Orthorhombic CaPdCu from first principles

The starting structure is a calculated one from the Alexandria database (agm003610577).

We optimised the atoms and lattice with plane-wave r2SCAN, keeping the symmetry. For comparison we relaxed it with the hybrid HSE06.

Computing times, on virtual CPUs of a shared AMD EPYC server
Method | k-points | One run
r2SCAN | 10×10×10 | 96 s on 1 CPU
r2SCAN+rVV10+SOC | 10×10×10 | 94 s on 8 CPUs
HSE12s | 8×8×8 | 59 s on 8 CPUs
HSE06 | 8×8×8 | 49 s on 8 CPUs
One run is the wall time to compute the 6-atom cell from scratch, at fixed geometry with those k-points, plus any analysis of its bands, orbitals and charges, which differs between methods.

The plasma energy is the unscreened one, from the bands' slopes on the Fermi surface, which was sampled on a fine grid of its own, and not on the k-mesh. It is not the plasmon's energy, which is shifted by transitions between bands. Among metals that have been measured, Drude fits to optical data mostly come within 10% of such values for simple and noble metals. They are up to about 40% lower for transition metals and their compounds, and lower still for strongly correlated ones. The mean over directions is a root mean square. The resistivity is only the part that phonons cause in a perfect, ordered crystal, by the Boltzmann equation with harmonic phonons and no thermal expansion. In tests, half of 74 compounds measured 1.1 to 2 times r2SCAN's value, or 1.2 to 2.1 times PBEsol's, in part from their defects. A quarter measured more, carbides often several times as much, and a few about a third less than was computed. The mean over directions is the inverse of the mean conductivity, and is near a polycrystal's value. HSE06 tends to make a metal's bands too wide and its moments too large, so a GGA is often nearer to measurement.

The crystal is orthorhombic (Imma). Its primitive cell in extended XYZ format, in Å:
6
Lattice="-2.5505 2.785 3.7354 2.5505 -2.785 3.7354 2.5505 2.785 -3.7354" pbc="T T T"
Ca 2.551 1.393 0.911
Ca 0 1.393 2.824
Cu 1.275 -1.393 1.868
Cu 1.275 1.393 -1.868
Pd 0 2.785 0
Pd 0 0 0

Formation energy (eV/atom): r2SCAN gives −0.489, HSE06 gives −0.538
Volume per atom (Å³): r2SCAN gives 17.69, HSE06 gives 18.29
Resistivity from phonons at 300 K (mean over directions), in μΩ cm: r2SCAN gives 8.14
Drude plasma energy (mean over directions), in eV: r2SCAN gives 4.43

It has no band gap in r2SCAN. It has none in HSE12s or HSE06 either.

At 0 K, r2SCAN finds no imaginary vibration in a supercell of 48 atoms.